Cd3Hg2S4Se (R3m)

The starting structure is that of CdS (F-43m), with 1/5 of the S replaced by Se and 2/5 of the Cd replaced by Hg in one ordered arrangement.

Structure relaxed by PBE in a DFT program. Also run on that structure: the hybrid PBE0 and r2SCAN. Relaxed separately: the machine-learned potential MACE-MPA-0+D3(BJ).

Computing times, on virtual CPUs of a shared Intel Xeon (Granite Rapids) server
Method | k-points | One run
PBE | 7×7×7 | 2 min on 2 CPUs
r2SCAN | 7×7×7 | 5.2 min on 1 CPU
PBE0 | 4×4×4 | 7.4 min on 2 CPUs
MACE-MPA-0+D3(BJ) | n/a | under 1 s on 1 CPU
One run is the wall time to compute the 10-atom cell from scratch, at fixed geometry with those k-points, plus any analysis of its bands, orbitals and charges, which differs between methods.

Spin-orbit coupling is left out of the properties listed below, though the crystal holds Hg. The formation energy's elemental references include the S8 molecule.

The crystal is trigonal (R3m). Its primitive cell in POSCAR format:
Cd3Hg2S4Se
1.0
-2.1246 3.6799 0
2.1246 3.6799 0
2.1246 -1.2266 -17.3193
S Se Cd Hg
4 1 3 2
Direct
0.9008 0.0496 0.8512
0.1039 0.448 0.6559
0.4971 0.2514 0.2457
0.6975 0.6513 0.0462
0.3005 0.8498 0.4507
0.9998 0.0001 0.9997
0.2029 0.3986 0.8043
0.5958 0.2021 0.3937
0.4044 0.7978 0.6065
0.7974 0.6013 0.1961

Property | Method and value
Band gap (eV) | PBE gives 0.05, PBE0 gives 1.54, r2SCAN gives 0.38
Formation energy (eV/atom) | PBE gives −0.449, MACE-MPA-0+D3(BJ) gives −0.471
Volume per atom (Å³) | PBE gives 27.08, MACE-MPA-0+D3(BJ) gives 26.32
Bulk modulus (GPa) | MACE-MPA-0+D3(BJ) gives 54
Harmonic-mean electron mass (m_e) | r2SCAN gives 0.060
Harmonic-mean hole mass (m_e) | r2SCAN gives 0.18

The PBE gap is so narrow that the bands may be crossed or inverted.

At 0 K, MACE-MPA-0+D3(BJ) finds no imaginary vibration in a supercell of 40 atoms.